Relaxed structures from a DFT study of Y on Te's site in TeO2 (P41212)

They can include metastable forms and reference structures, such as a clean host or a free molecule. Learned potentials proposed many of the starting structures, and made any amorphous part.

A periodic cell (O32Te15Y, charge -1), relaxed in r2SCAN:
48
Lattice="-9.6885 0 0 0 -9.6885 0 -4.8443 -4.8443 7.7035" pbc="T T T"
Te -9.515 -4.728 0.017
Te -4.679 -4.678 0
Y -0.087 -0.087 0
O -8.054 -6.058 0.522
O -7.967 -1.299 0.508
O -2.928 -1.072 0.467
O -3.122 -5.954 0.586
O -4.184 -8.391 1.395
O -4.158 -3.465 1.351
O -8.983 -8.456 1.542
O -8.963 -3.647 1.459
Te -7.572 -7.266 1.932
Te -7.361 -2.329 1.919
Te -2.518 -2.268 1.888
Te -2.575 -7.114 1.971
O -10.806 -10.376 2.305
O -10.903 -5.547 2.419
O -6.125 -10.329 2.46
O -6.084 -5.474 2.487
O -8.498 -11.477 3.331
O -3.639 -11.37 3.281
O -8.518 -6.58 3.43
O -3.67 -6.571 3.4
Te -9.741 -9.856 3.822
Te -4.97 -9.814 3.852
Te -9.815 -4.971 3.851
Te -5.013 -4.897 3.881
O -11.414 -8.514 4.303
O -11.423 -3.674 4.274
O -6.526 -8.482 4.423
O -6.631 -3.653 4.373
O -5.484 -10.968 5.246
O -10.317 -10.926 5.218
O -10.391 -6.057 5.285
O -5.531 -5.962 5.399
Te -11.956 -7.42 5.734
Te -12.111 -12.415 5.771
Te -7.17 -12.207 5.787
Te -7.112 -7.361 5.816
O -13.3 -4.138 6.161
O -8.493 -4.116 6.245
O -13.236 -9.027 6.308
O -8.309 -9.002 6.352
O -10.797 -7.965 7.119
O -10.904 -12.897 7.182
O -6.143 -12.812 7.198
O -5.917 -7.771 7.237
Te -9.574 -14.359 7.687

A periodic cell (O32Te15Y, charge +1), relaxed in r2SCAN:
48
Lattice="-9.6885 0 0 0 -9.6885 0 -4.8443 -4.8443 7.7035" pbc="T T T"
Te -9.521 -4.707 0.032
Te -4.646 -4.719 0.025
Y -0.307 -0.353 0.155
O -8.164 -6.144 0.534
O -8.039 -1.27 0.477
O -2.836 -1.068 0.537
O -3.071 -5.96 0.59
O -4.191 -8.374 1.426
O -4.18 -3.464 1.375
O -8.935 -3.647 1.482
O -9.134 -8.559 1.729
Te -7.664 -7.337 1.932
Te -2.567 -2.356 1.927
Te -7.339 -2.304 1.859
Te -2.562 -7.113 1.991
O -6.082 -10.285 2.329
O -10.733 -10.485 2.379
O -6.035 -5.572 2.469
O -10.932 -5.542 2.454
O -3.622 -11.327 3.299
O -8.347 -11.431 3.39
O -8.535 -6.553 3.439
O -3.624 -6.624 3.448
Te -4.975 -9.74 3.744
Te -9.685 -9.795 3.787
Te -9.815 -5.016 3.874
Te -5.011 -4.974 3.876
O -11.377 -8.597 4.31
O -6.621 -3.657 4.253
O -6.565 -8.484 4.376
O -11.578 -3.733 4.415
O -5.53 -10.928 5.109
O -10.279 -11.028 5.203
O -10.368 -6.104 5.305
O -5.563 -5.998 5.412
Te -7.078 -12.133 5.591
Te -11.864 -12.103 5.705
Te -11.934 -7.479 5.744
Te -7.119 -7.383 5.8
O -4.483 -13.344 6.341
O -13.213 -9.079 6.317
O -8.289 -9.053 6.366
O -8.314 -4.056 6.35
O -5.721 -12.807 6.935
O -10.785 -8.01 7.134
O -10.952 -12.922 7.154
O -5.906 -7.737 7.246
Te -9.498 -14.329 7.683

A periodic cell (O32Te15Y, charge +3), relaxed in r2SCAN:
48
Lattice="-9.6885 0 0 0 -9.6885 0 -4.8443 -4.8443 7.7035" pbc="T T T"
Y -0.497 -0.487 0.007
Te -9.432 -4.718 0.079
O -8.111 -1.09 0.496
O -2.966 -1.127 0.47
O -3.014 -5.786 0.558
O -8.21 -6.223 0.803
O -4.244 -8.154 1.241
O -4.305 -3.57 1.444
O -8.958 -3.544 1.486
Te -2.606 -6.962 1.949
Te -2.663 -2.422 1.857
Te -7.42 -2.137 1.869
O -10.888 -10.472 2.222
Te -7.467 -7.23 2.222
O -6.095 -10.276 2.406
O -9.01 -8.744 2.435
O -10.754 -5.628 2.388
O -5.985 -5.627 2.553
O -3.663 -11.416 3.306
O -8.469 -11.261 3.426
O -3.58 -6.235 3.469
Te -9.864 -9.897 3.655
O -8.337 -6.466 3.692
Te -4.977 -9.825 3.847
Te -9.768 -4.923 3.851
O -11.314 -3.495 4.016
Te -5.054 -5.025 4.064
O -11.088 -8.429 4.236
O -6.414 -3.628 4.285
O -6.562 -8.497 4.389
O -10.472 -10.834 5.16
O -5.432 -10.936 5.294
O -10.474 -5.911 5.31
O -3.899 -4.17 5.281
Te -12.077 -12.316 5.487
O -5.629 -6.047 5.498
Te -6.981 -12.26 5.836
Te -7.267 -7.513 5.841
Te -11.812 -7.449 5.752
O -8.425 -9.163 6.227
O -8.392 -4.105 6.217
O -13.001 -9.083 6.461
O -11.072 -13.061 6.908
O -10.63 -7.861 7.136
O -5.939 -12.947 7.214
O -5.983 -7.835 7.234
Te -9.563 -14.273 7.623
Te -9.585 -9.584 7.696

A periodic cell (O32Te15Y, atomic moments summing to 0.9 μB), relaxed in r2SCAN:
48
Lattice="-9.6885 0 0 0 -9.6885 0 -4.8443 -4.8443 7.7035" pbc="T T T"
Te -9.517 -4.731 0.012
Te -4.679 -4.68 0.001
Y -0.11 -0.084 0.015
O -7.972 -1.277 0.48
O -2.951 -1.093 0.475
O -8.106 -6.14 0.552
O -3.128 -5.925 0.608
O -4.183 -8.391 1.403
O -8.935 -3.659 1.448
O -4.193 -3.456 1.359
O -8.974 -8.547 1.704
Te -7.369 -2.301 1.899
Te -2.551 -2.304 1.893
Te -7.542 -7.269 1.985
Te -2.575 -7.103 1.976
O -10.841 -10.36 2.256
O -6.11 -10.33 2.447
O -10.882 -5.556 2.422
O -6.097 -5.548 2.516
O -8.52 -11.425 3.303
O -3.627 -11.39 3.318
O -3.653 -6.573 3.426
O -8.502 -6.598 3.475
Te -9.786 -9.84 3.751
Te -4.972 -9.819 3.853
Te -9.797 -4.989 3.854
Te -5.023 -4.918 3.899
O -11.394 -8.484 4.258
O -11.417 -3.678 4.255
O -6.53 -8.47 4.404
O -6.624 -3.657 4.371
O -10.444 -10.904 5.162
O -5.498 -10.964 5.251
O -10.399 -6.055 5.293
O -5.515 -5.95 5.443
Te -12.041 -12.403 5.748
Te -11.946 -7.421 5.725
Te -7.155 -12.206 5.787
Te -7.118 -7.382 5.824
O -13.337 -4.044 6.133
O -13.213 -9.064 6.309
O -8.316 -9.021 6.338
O -8.47 -4.128 6.26
O -10.787 -7.972 7.104
O -10.889 -12.907 7.162
O -6.125 -12.8 7.208
O -5.922 -7.804 7.241
Te -9.542 -14.377 7.701

A periodic cell (O32Te15Y, charge +2, atomic moments summing to 0.8 μB), relaxed in r2SCAN:
48
Lattice="-9.6885 0 0 0 -9.6885 0 -4.8443 -4.8443 7.7035" pbc="T T T"
Te -9.492 -4.722 0.009
O -7.764 -5.875 0.417
O -2.975 -1.149 0.469
O -8.723 -8.421 0.622
O -3.139 -5.961 0.552
O -8.183 -1.299 0.57
O -4.115 -8.445 1.421
O -4.204 -3.515 1.397
O -9.038 -3.678 1.499
Te -7.235 -6.95 1.886
Te -2.633 -2.375 1.908
Te -7.437 -2.316 1.923
Te -2.609 -7.066 1.987
O -10.793 -10.333 2.269
O -6.151 -10.368 2.432
O -11.139 -5.403 2.528
O -6.105 -5.427 2.492
O -8.673 -6.634 3.035
O -3.643 -11.422 3.334
O -8.543 -11.468 3.377
O -3.814 -6.604 3.371
Te -5.014 -9.86 3.849
Te -9.74 -9.825 3.75
Te -9.861 -5.017 3.85
Te -4.98 -4.898 3.947
O -11.446 -8.66 4.328
O -6.623 -3.701 4.32
O -6.576 -8.49 4.366
O -11.478 -3.83 4.666
O -10.269 -10.951 5.205
O -10.246 -6.296 5.171
O -5.522 -10.997 5.266
O -5.487 -5.95 5.429
Te -11.909 -7.454 5.71
Te -7.159 -12.283 5.773
Te -11.793 -12.078 5.812
Te -7.218 -7.478 5.791
O -8.524 -4.194 6.199
O -13.29 -8.959 6.277
O -8.359 -9.048 6.303
O -13.267 -13.565 7.079
O -6.145 -13.029 7.128
O -10.806 -7.984 7.148
O -5.993 -7.819 7.232
O -10.72 -12.608 7.282
Te -9.567 -14.337 7.691
Te -9.547 -9.547 7.702
Y -5.34 -5.341 7.701

A periodic cell (O32Te15Y, charge +3), relaxed in r2SCAN:
48
Lattice="-9.6885 0 0 0 -9.6885 0 -4.8443 -4.8443 7.7035" pbc="T T T"
Te -9.413 -4.718 0.042
O -3.08 -1.16 0.431
O -8.077 -1.108 0.425
O -3.023 -5.799 0.523
O -8.244 -6.242 0.731
O -4.248 -8.157 1.203
O -8.917 -3.563 1.452
O -4.353 -3.628 1.519
Te -2.692 -2.409 1.828
Te -7.395 -2.136 1.821
Te -2.612 -6.977 1.91
O -10.912 -10.47 2.126
Te -7.49 -7.23 2.166
O -9.034 -8.749 2.338
O -10.772 -5.617 2.346
O -6.103 -10.256 2.381
O -6.027 -5.634 2.484
O -3.651 -11.38 3.289
O -8.486 -11.254 3.344
O -3.609 -6.248 3.408
Te -9.884 -9.897 3.562
O -8.376 -6.482 3.629
Te -5.003 -9.795 3.833
Te -9.778 -4.919 3.804
Te -5.061 -4.995 3.963
O -11.307 -3.467 3.952
O -11.066 -8.411 4.18
O -6.43 -3.606 4.21
O -6.593 -8.497 4.374
O -10.45 -10.811 5.09
O -3.902 -4.138 5.194
O -5.447 -10.927 5.264
O -10.49 -5.898 5.269
Te -12.094 -12.299 5.422
O -5.626 -6.011 5.404
Te -11.795 -7.452 5.716
Te -6.992 -12.268 5.787
Te -7.271 -7.468 5.82
O -8.397 -4.117 6.184
O -8.376 -9.101 6.297
O -12.98 -9.098 6.423
O -11.085 -13.04 6.84
O -5.935 -12.961 7.149
O -10.62 -7.847 7.113
O -5.956 -7.729 7.193
Te -9.585 -14.274 7.584
Y -5.291 -5.346 7.622
Te -9.581 -9.583 7.693

A periodic cell (O64Te31Y, charge -1), relaxed in r2SCAN:
96
Lattice="0 9.6885 -7.7035 9.6885 0 -7.7035 -9.6885 0 -7.7035" pbc="T T T"
O -1.126 8.97 -20.858
O 1.178 7.887 -19.744
Te -0.095 9.499 -19.342
O -0.735 8.384 -17.959
O 4.113 8.377 -17.871
Te -2.293 7.112 -17.354
Te 2.521 7.067 -17.329
O -3.569 5.495 -16.81
O 1.256 5.464 -16.781
O -1.15 6.616 -15.949
O 3.684 6.562 -15.932
Te 0.11 4.948 -15.379
Te -4.705 4.982 -15.408
O 6.694 8.553 -14.955
O 1.607 3.603 -14.879
O -3.099 3.708 -14.883
O -8.042 8.324 -14.889
O -3.075 8.536 -14.866
O 1.693 8.495 -14.86
O -4.192 6.115 -14.003
O 0.64 6.076 -13.96
O 5.504 6.149 -14.039
O 0.666 1.212 -13.855
Te 2.104 2.389 -13.5
Te -2.561 2.543 -13.504
Te -7.403 7.319 -13.476
Te -2.577 7.395 -13.46
Te 7.101 7.361 -13.522
Te 2.225 7.393 -13.428
O 3.572 4.236 -13.016
O -6.156 8.966 -13.007
O 3.567 8.99 -12.995
O -6.159 4.103 -12.941
O -1.26 4.13 -12.936
O -1.309 8.955 -12.855
O -3.7 3.055 -12.094
O 5.941 3.054 -12.081
O -3.742 7.901 -12.062
O 6.05 8.002 -12.116
O 1.173 3.094 -11.979
O 1.131 7.947 -11.995
Te 4.644 4.685 -11.585
Te -5.033 9.496 -11.58
Te 4.65 9.585 -11.573
Te -5.005 4.645 -11.526
Te -0.104 4.651 -11.538
Te 9.495 4.655 -11.532
Te -0.192 9.594 -11.473
O -1.742 1.135 -11.117
O 3.034 1.094 -11.053
O -6.633 5.946 -11.03
O 7.903 5.95 -11.05
O 3.056 5.993 -11.017
O -1.686 6.053 -10.995
O 4.101 3.534 -10.168
O 4.129 8.431 -10.173
O 8.965 3.536 -10.102
O -5.454 3.576 -10.093
O -0.699 3.571 -10.114
O -0.72 8.566 -9.956
Te -2.294 2.226 -9.681
Te 2.533 2.245 -9.652
Te -7.3 2.105 -9.61
Te 7.319 2.286 -9.634
Te -2.327 7.102 -9.588
Te 2.544 7.129 -9.606
O -3.61 0.64 -9.15
O 5.999 0.642 -9.217
O 1.238 0.613 -9.112
O -3.537 5.503 -9.071
O 1.256 5.514 -9.056
O -1.191 1.695 -8.251
O -6.083 1.608 -8.233
O 8.327 1.647 -8.222
O 3.65 1.688 -8.223
O 3.712 6.592 -8.229
O -1.134 6.695 -8.156
Te -4.741 0.109 -7.734
Te 0.105 0.104 -7.704
Te 4.95 0.127 -7.745
Te 0.128 4.95 -7.663
Te -4.736 4.952 -7.704
Y -0.137 9.551 -7.704
O 1.687 3.648 -7.184
O -3.129 3.681 -7.179
O 0.614 1.236 -6.294
O -4.224 1.252 -6.329
O 5.514 1.253 -6.349
O 0.642 5.997 -6.188
Te -2.623 2.52 -5.78
Te 2.244 2.532 -5.754
O -1.316 4.114 -5.239
O 1.091 3.033 -4.355
O -1.801 1.181 -3.367
O 3.096 1.176 -3.429
O 1.214 0.665 -1.552

A periodic cell (O64Te31Y, charge +1), relaxed in r2SCAN:
96
Lattice="0 9.6885 -7.7035 9.6885 0 -7.7035 -9.6885 0 -7.7035" pbc="T T T"
O -1.111 8.95 -20.763
O 1.233 7.956 -19.771
Te -0.052 9.564 -19.305
O -1.756 6.064 -18.805
O -0.677 8.444 -17.912
O 4.133 8.416 -17.898
Te -2.252 7.191 -17.366
Te 2.545 7.114 -17.346
O -3.503 5.528 -16.82
O 1.283 5.492 -16.803
O -1.115 6.697 -15.956
O 3.689 6.622 -15.942
Te -4.646 4.983 -15.444
Te 0.097 5.006 -15.417
Te 4.955 5.027 -15.364
Y 9.36 9.347 -15.279
O 1.549 3.604 -14.917
O -3.026 3.653 -14.94
O -8.061 8.407 -14.938
O 1.69 8.524 -14.877
O -3.117 8.575 -14.877
O 6.842 8.643 -14.907
O -4.14 6.078 -13.991
O 0.653 6.091 -13.978
O 5.461 6.284 -14.044
O 0.547 1.177 -13.842
Te 2.015 2.345 -13.576
Te -2.542 2.578 -13.472
Te -7.382 7.397 -13.526
Te -2.567 7.425 -13.478
Te 7.087 7.397 -13.472
Te 2.223 7.417 -13.449
O 3.687 4.187 -13.055
O -6.112 9.037 -13.065
O -6.113 4.179 -13
O -1.263 4.151 -12.956
O 3.495 9.049 -12.965
O -1.284 8.99 -12.889
O -3.686 3.129 -12.09
O -3.734 7.921 -12.085
O 6.01 8.106 -12.117
O 1.172 3.116 -12.031
O 6.114 3.103 -11.997
O 1.106 7.93 -12.009
Te -5.003 4.734 -11.61
Te -0.083 4.665 -11.569
Te 4.675 4.723 -11.603
Te 9.537 4.795 -11.636
Te -5.019 9.537 -11.605
Te 4.614 9.596 -11.561
Te -0.155 9.573 -11.493
O 3.059 1.12 -11.09
O -1.725 1.177 -11.12
O 3.068 5.982 -11.052
O -6.606 5.954 -11.035
O -1.706 6.036 -11.009
O -5.503 3.531 -10.187
O 4.169 3.548 -10.189
O 8.95 3.655 -10.244
O 4.161 8.416 -10.169
O -0.653 3.588 -10.128
O -0.727 8.539 -9.991
Te 7.395 2.407 -9.831
Te -2.247 2.294 -9.689
Te 2.591 2.282 -9.686
Te -7.124 2.467 -9.687
Te -2.333 7.104 -9.614
Te 2.573 7.112 -9.625
O -3.62 0.726 -9.148
O 1.286 0.67 -9.097
O 6.242 0.745 -9.088
O -3.556 5.512 -9.072
O 1.27 5.537 -9.094
O 8.78 1.728 -8.513
O -6.217 1.673 -8.255
O 3.74 1.715 -8.278
O -1.17 1.751 -8.246
O 3.734 6.577 -8.238
O -1.123 6.749 -8.161
Te 0.138 0.148 -7.713
Te -4.696 0.16 -7.717
Te 5.037 0.214 -7.748
Te 0.144 4.984 -7.693
O 1.702 3.668 -7.23
O -3.143 3.783 -7.132
O -4.191 1.345 -6.333
O 0.645 1.281 -6.276
O 5.502 1.288 -6.281
O 0.683 6.056 -6.236
Te -2.565 2.577 -5.808
Te 2.221 2.551 -5.799
O -1.248 4.224 -5.34
O 1.147 3.157 -4.384
O -1.774 1.225 -3.474
O 2.898 1.127 -3.268
O 0.334 1.201 -1.417

A periodic cell (O64Te31Y, atomic moments summing to 0.9 μB), relaxed in r2SCAN:
96
Lattice="0 9.6885 -7.7035 9.6885 0 -7.7035 -9.6885 0 -7.7035" pbc="T T T"
O -1.105 8.989 -20.868
O 1.194 7.925 -19.761
Te -0.07 9.521 -19.353
O -0.73 8.393 -17.985
O 4.1 8.402 -17.877
Te -2.263 7.117 -17.356
Te 2.529 7.09 -17.334
O -3.547 5.507 -16.789
O 1.278 5.463 -16.804
O -1.105 6.629 -15.961
O 3.7 6.573 -15.955
Te -4.701 4.995 -15.407
Te 0.124 4.952 -15.404
Te 4.964 4.975 -15.385
Y 9.51 9.573 -15.383
O 1.638 3.58 -14.954
O 6.729 8.584 -14.957
O -3.112 3.727 -14.863
O -8.053 8.358 -14.924
O -3.073 8.52 -14.851
O 1.696 8.502 -14.855
O 0.671 6.047 -13.965
O -4.215 6.113 -13.969
O 5.514 6.203 -14.048
O 0.681 1.221 -13.851
Te 2.117 2.405 -13.527
Te -2.581 2.568 -13.481
Te -7.406 7.354 -13.509
Te 7.13 7.37 -13.544
Te -2.585 7.378 -13.424
Te 2.23 7.396 -13.423
O 3.621 4.266 -13.06
O -6.179 4.123 -12.954
O -6.142 8.994 -13.036
O 3.587 8.989 -12.992
O -1.284 4.155 -12.929
O -1.336 8.944 -12.823
O -3.737 3.091 -12.077
O 5.964 3.068 -12.071
O 6.079 8.001 -12.116
O 1.191 3.146 -12.022
O -3.762 7.891 -12.047
O 1.128 7.947 -12
Te -5.058 4.675 -11.556
Te -0.103 4.672 -11.554
Te 4.658 4.696 -11.593
Te -5.041 9.516 -11.59
Te 4.714 9.54 -11.591
Te 9.511 4.672 -11.514
Te -0.199 9.609 -11.473
O 3.028 1.109 -11.077
O -6.536 1.196 -11.137
O -1.737 1.16 -11.125
O 7.916 5.945 -11.052
O -6.634 5.986 -11.069
O 3.062 5.993 -11.027
O -1.692 6.082 -10.999
O 4.096 3.534 -10.195
O 4.154 8.431 -10.179
O -5.588 3.621 -10.084
O -0.681 3.583 -10.126
O 8.985 3.556 -10.083
O -0.703 8.609 -9.924
Te -2.257 2.247 -9.68
Te 2.539 2.257 -9.67
Te -7.193 2.111 -9.63
Te 7.323 2.308 -9.632
Te -2.337 7.107 -9.578
Te 2.553 7.127 -9.611
O -8.492 0.79 -9.271
O 6.006 0.666 -9.226
O -3.554 0.627 -9.136
O 1.264 0.61 -9.106
O -3.537 5.501 -9.081
O 1.277 5.523 -9.045
O -1.146 1.722 -8.252
O -6.04 1.615 -8.241
O 3.66 1.71 -8.239
O 8.322 1.671 -8.212
O 3.729 6.611 -8.233
O -1.137 6.708 -8.151
Te 4.948 0.158 -7.758
Te -4.663 0.084 -7.717
Te 0.121 0.11 -7.708
Te 0.134 4.964 -7.658
O 1.668 3.649 -7.161
O -3.119 3.721 -7.153
O 0.614 1.236 -6.274
O -4.188 1.254 -6.327
O 5.505 1.272 -6.349
O 0.646 6.023 -6.193
Te -2.598 2.544 -5.771
Te 2.22 2.512 -5.754
O -1.274 4.112 -5.233
O 1.126 3.019 -4.303
O -1.788 1.208 -3.369

A periodic cell (O64Te31Y, charge +2, atomic moments summing to 0.8 μB), relaxed in r2SCAN:
96
Lattice="0 9.6885 -7.7035 9.6885 0 -7.7035 -9.6885 0 -7.7035" pbc="T T T"
O -1.082 8.995 -20.827
O 1.18 7.851 -19.695
Te -0.063 9.475 -19.284
O -0.682 8.386 -17.895
O 4.136 8.389 -17.894
Te 2.577 7.107 -17.359
Te -2.299 7.105 -17.33
O -3.633 5.529 -16.844
O 1.247 5.526 -16.844
O 3.734 6.575 -15.963
O -1.177 6.545 -15.919
O -5.998 6.598 -15.863
Te -4.722 4.964 -15.408
Te 0.161 5.005 -15.405
O -3.084 3.697 -14.954
O 1.925 3.815 -14.953
O -3.143 8.511 -14.898
O 1.728 8.558 -14.868
O 6.769 8.56 -14.942
O 0.955 1.242 -14.774
O -8.195 8.334 -14.839
O -4.163 6.059 -13.973
O 0.655 6.132 -13.979
O 5.485 6.2 -14.02
Te -2.567 2.576 -13.533
Te 2.492 2.732 -13.524
Te -7.442 7.328 -13.483
Te 7.07 7.35 -13.481
Te -2.586 7.389 -13.487
Te 2.225 7.46 -13.419
O -6.138 4.173 -13.009
O -1.331 4.215 -12.969
O -6.166 8.98 -13.024
O 3.575 4.272 -12.925
O -1.304 9.005 -12.921
O 3.492 9.082 -12.902
O 1.085 3.02 -12.311
O -3.725 3.098 -12.141
O 5.929 3.103 -12.077
O -3.728 7.883 -12.074
O 6.017 8.055 -12.116
O 1.086 7.972 -12.008
Te -4.975 4.739 -11.666
Te -0.111 4.652 -11.606
Te -5.023 9.507 -11.614
Te 9.506 4.667 -11.499
Te -0.213 9.623 -11.534
Te 4.65 9.578 -11.503
Te 4.738 4.714 -11.448
O -1.714 1.088 -11.107
O 3.078 1.142 -11.066
O -6.584 5.93 -11.036
O -1.633 6.019 -10.996
O 3.096 5.964 -10.976
O 7.883 5.962 -11.038
O -6.671 1.082 -10.799
O -0.606 3.494 -10.209
O -5.416 3.574 -10.191
O 8.98 3.524 -10.089
O 4.169 3.553 -10.105
O 4.214 8.356 -10.141
O -0.693 8.607 -9.99
Te -2.228 2.225 -9.695
Te 2.524 2.216 -9.636
Te 7.328 2.247 -9.632
Te -6.956 2.493 -9.588
Te -2.34 7.072 -9.632
Te 2.573 7.12 -9.582
O 5.964 0.639 -9.239
O 1.257 0.636 -9.132
O -3.557 0.654 -9.136
O -3.488 5.487 -9.093
O 1.265 5.538 -9.059
O -8.449 0.958 -8.335
O 8.333 1.494 -8.276
O -1.132 1.728 -8.245
O 3.624 1.681 -8.19
O -5.873 1.926 -8.16
O -1.13 6.771 -8.171
Te 0.124 0.123 -7.705
Te -4.683 0.161 -7.709
Te 4.943 0.155 -7.743
Te 0.151 4.942 -7.67
Te -4.689 5 -7.705
Y -0.504 9.186 -7.705
O 1.679 3.624 -7.222
O -3.116 3.734 -7.151
O 5.537 1.269 -6.355
O -4.162 1.246 -6.27
O 0.637 1.258 -6.279
O 0.64 5.965 -6.176
Te 2.217 2.525 -5.775
Te -2.583 2.578 -5.754
O -1.303 4.139 -5.218
O 1.139 3.079 -4.346
O -1.835 1.182 -3.42

A periodic cell (O32Te15Y, charge +2, atomic moments summing to 0.9 μB), relaxed in r2SCAN:
48
Lattice="-9.6885 0 0 0 -9.6885 0 -4.8443 -4.8443 7.7035" pbc="T T T"
Te -9.487 -4.704 0.035
Y -0.371 -0.499 0.256
O -8.041 -1.259 0.526
O -8.233 -6.227 0.581
O -3.081 -5.949 0.563
O -2.82 -1.107 0.573
O -4.168 -8.388 1.436
O -4.221 -3.491 1.392
O -8.88 -3.654 1.485
Te -7.27 -2.329 1.841
O -9.21 -8.634 1.873
Te -7.639 -7.335 1.999
Te -2.579 -7.096 1.964
Te -2.607 -2.414 1.963
O -6.062 -10.286 2.314
O -10.711 -10.563 2.444
O -10.93 -5.526 2.442
O -6.113 -5.68 2.477
O -3.64 -11.36 3.336
O -8.245 -11.458 3.44
O -3.649 -6.598 3.425
O -8.557 -6.617 3.495
Te -4.967 -9.767 3.747
Te -9.693 -9.627 3.721
Te -5.04 -5.017 3.828
Te -9.814 -5.005 3.864
O -11.367 -8.533 4.236
O -6.679 -3.696 4.196
O -6.533 -8.455 4.377
O -11.475 -3.658 4.359
O -5.625 -10.965 5.078
Te -7.282 -12.057 5.347
O -10.263 -10.935 5.263
O -10.429 -6.063 5.299
O -5.51 -5.948 5.436
Te -11.748 -12.056 5.691
Te -11.928 -7.456 5.733
Te -7.098 -7.379 5.816
O -13.148 -9.139 6.328
O -8.31 -4.066 6.321
O -8.232 -9.026 6.381
O -4.632 -13.301 6.457
O -5.859 -12.947 6.909
O -10.744 -7.983 7.086
O -10.906 -12.92 7.159
O -5.845 -7.712 7.244
Te -9.484 -14.32 7.669
Te -9.479 -9.562 7.693

A periodic cell (O32Te15Y, charge +2, net moment 1 μB), relaxed in HSE06:
48
Lattice="-9.6885 0 0 0 -9.6885 0 -4.8443 -4.8443 7.7035" pbc="T T T"
Te -9.463 -4.705 0.011
O -7.779 -5.872 0.426
O -2.978 -1.155 0.468
O -8.716 -8.438 0.617
O -3.152 -5.954 0.555
O -8.188 -1.314 0.55
O -4.102 -8.443 1.418
O -4.199 -3.518 1.392
O -9.03 -3.676 1.502
Te -7.247 -6.929 1.891
Te -2.655 -2.364 1.897
Te -7.457 -2.297 1.913
Te -2.628 -7.048 1.986
O -10.781 -10.337 2.259
O -6.15 -10.382 2.433
O -11.128 -5.416 2.526
O -6.116 -5.437 2.506
O -8.669 -6.622 3.044
O -3.644 -11.413 3.326
O -8.54 -11.454 3.374
O -3.812 -6.582 3.369
Te -9.754 -9.845 3.745
Te -9.868 -5.025 3.85
Te -5.033 -9.879 3.85
Te -4.999 -4.911 3.955
O -11.426 -8.658 4.331
O -6.609 -3.698 4.325
O -6.569 -8.49 4.373
O -11.467 -3.827 4.655
O -10.28 -10.963 5.192
O -10.259 -6.285 5.173
O -5.536 -10.997 5.266
O -5.491 -5.938 5.44
Te -11.892 -7.473 5.712
Te -7.141 -12.302 5.784
Te -11.773 -12.093 5.807
Te -7.208 -7.5 5.8
O -8.521 -4.185 6.196
O -8.362 -9.043 6.306
O -13.288 -8.946 6.28
O -13.284 -13.559 7.084
O -6.16 -13.033 7.148
O -10.798 -7.997 7.144
O -5.999 -7.822 7.231
O -10.717 -12.624 7.272
Te -9.549 -14.308 7.688
Te -9.538 -9.539 7.701
Y -5.333 -5.334 7.701

A periodic cell (O32Te15Y, charge +1), relaxed in HSE06:
48
Lattice="-9.6885 0 0 0 -9.6885 0 -4.8443 -4.8443 7.7035" pbc="T T T"
Te -9.5 -4.704 0.035
Te -4.636 -4.703 0.041
Y -0.3 -0.35 0.149
O -8.169 -6.143 0.537
O -8.054 -1.271 0.485
O -2.846 -1.063 0.529
O -3.085 -5.958 0.609
O -4.176 -8.368 1.42
O -4.176 -3.455 1.383
O -8.917 -3.651 1.474
O -9.129 -8.549 1.714
Te -7.678 -7.329 1.927
Te -7.358 -2.291 1.865
Te -2.587 -2.334 1.915
Te -2.573 -7.101 2.003
O -6.083 -10.293 2.338
O -10.736 -10.473 2.364
O -10.925 -5.555 2.455
O -6.012 -5.569 2.486
O -3.616 -11.31 3.293
O -8.368 -11.412 3.37
O -8.53 -6.547 3.426
O -3.616 -6.611 3.456
Te -9.703 -9.804 3.77
Te -4.991 -9.756 3.752
Te -9.815 -5.04 3.868
Te -5.016 -4.983 3.896
O -11.364 -8.6 4.322
O -6.616 -3.658 4.256
O -6.559 -8.496 4.391
O -11.557 -3.73 4.406
O -5.539 -10.934 5.114
O -10.295 -11.019 5.189
O -10.374 -6.111 5.293
O -5.572 -6.017 5.408
Te -7.068 -12.152 5.591
Te -11.838 -12.115 5.684
Te -11.91 -7.493 5.749
Te -7.107 -7.403 5.809
O -13.203 -9.073 6.328
O -8.327 -4.045 6.343
O -4.511 -13.352 6.36
O -8.295 -9.049 6.38
O -5.741 -12.825 6.927
O -10.938 -12.924 7.133
O -10.782 -8.015 7.144
O -5.907 -7.747 7.244
Te -9.492 -14.302 7.678

A periodic cell (O32Te15Y, net moment 1 μB), relaxed in HSE06:
48
Lattice="-9.6885 0 0 0 -9.6885 0 -4.8443 -4.8443 7.7035" pbc="T T T"
Te -9.489 -4.748 0.01
Te -4.668 -4.668 0.008
Y -0.105 -0.062 0.021
O -8.116 -6.167 0.531
O -8.005 -1.287 0.478
O -2.982 -1.112 0.474
O -3.141 -5.926 0.61
O -4.165 -8.409 1.393
O -8.92 -3.691 1.449
O -4.188 -3.459 1.377
O -9.009 -8.54 1.707
Te -7.415 -2.298 1.901
Te -2.58 -2.305 1.889
Te -7.581 -7.3 1.963
Te -2.592 -7.095 1.976
O -10.839 -10.349 2.241
O -10.872 -5.582 2.423
O -6.126 -10.348 2.467
O -6.102 -5.519 2.523
O -8.559 -11.43 3.294
O -3.611 -11.377 3.321
O -3.664 -6.557 3.405
O -8.505 -6.612 3.459
Te -9.811 -9.835 3.734
Te -9.773 -5.045 3.84
Te -4.994 -9.832 3.862
Te -5.039 -4.916 3.888
O -11.402 -8.492 4.256
O -11.376 -3.674 4.25
O -6.501 -8.469 4.43
O -6.627 -3.643 4.364
O -10.499 -10.899 5.178
O -5.515 -10.964 5.257
O -10.419 -6.065 5.277
O -5.504 -5.916 5.455
Te -11.944 -12.391 5.72
Te -11.94 -7.447 5.724
Te -7.145 -12.227 5.791
Te -7.088 -7.387 5.839
O -8.464 -4.137 6.247
O -13.282 -3.926 6.184
O -13.201 -9.078 6.315
O -8.317 -8.991 6.363
O -10.793 -7.977 7.106
O -10.838 -12.855 7.155
O -6.142 -12.817 7.215
O -5.914 -7.802 7.245
Te -9.516 -14.367 7.692
